Orthorhombic Sr4TaSbN2O6 from first principles

Sr4TaSbN2O6 was built from Sr2TaNO3 (Cmcm) by replacing 50% of the Ta by Sb in an ordered pattern.

HSE06: hybrid DFT (VASP), gave the structure
r2SCAN: meta-GGA DFT (VASP), relaxed for itself
MACE-MPA-0: machine-learned potential, relaxed for itself

Computing times, on virtual CPUs of a shared Intel Xeon server
Method | k-points | One run
HSE06 (VASP) | 3×3×3 | not given
r2SCAN (VASP) | 5×5×5 | not given
SCAN (VASP) | 5×5×5 | not given
TASK (GPAW) | 5×5×5 | 16 min on 8 CPUs
PBE0-1/3 (VASP) | 3×3×3 | not given
MACE-MPA-0 | n/a | under 1 s on 1 CPU
One run is the wall time to compute the 14-atom cell from scratch, at fixed geometry with those k-points, plus any analysis of its bands, orbitals and charges, which differs between methods. Semilocal runs correct the energies, forces and stresses of HSE06 (VASP) for a coarse k-mesh, and a single run's time leaves them out.

Spin-orbit coupling is left out of the properties listed below, though the crystal holds Sb. The HSE06 k-mesh is coarse, which can put its gap about 0.05 eV off.

Property | Method and value
Band gap (eV) | HSE06 gives 4.03, r2SCAN gives 3.20
Formation energy (eV/atom) | HSE06 gives −2.270, r2SCAN gives −2.465, MACE-MPA-0 gives −2.291
Volume per atom (Å³) | HSE06 gives 14.68, r2SCAN gives 14.76, MACE-MPA-0 gives 15.16

In HSE06 the gap is direct; the valence edge is mainly N p. PBE0-1/3 typically makes a semiconductor's gap 1.1 eV too wide. The hybrid PBE0-1/3 in the program VASP disagrees on the band gap, giving 5.43 eV.

At 0 K, MACE-MPA-0 finds it unstable, with imaginary vibration at the zone centre (down to 81i cm⁻¹). Its HSE06 energy of mixing from Sr2TaNO3 and Sr2SbNO3 in the Cmcm structure is −28 meV/atom.

The crystal is orthorhombic (Amm2). Its primitive cell in fractional coordinates:
a, b, c = 6.888, 6.888, 5.704 Å; α, β, γ = 90°, 90°, 49.44°
N 0.502 0.498 0.9999
N 0.502 0.498 0.5001
O 0.0052 0.9948 0.0041
O 0.0052 0.9948 0.4959
O 0.3924 0.9295 0.25
O 0.6217 0.0594 0.75
O 0.9406 0.3783 0.75
O 0.0705 0.6076 0.25
Sr 0.9079 0.3811 0.25
Sr 0.082 0.6271 0.75
Sr 0.3729 0.918 0.75
Sr 0.6189 0.0921 0.25
Sb 0.2575 0.7425 0.25
Ta 0.721 0.279 0.75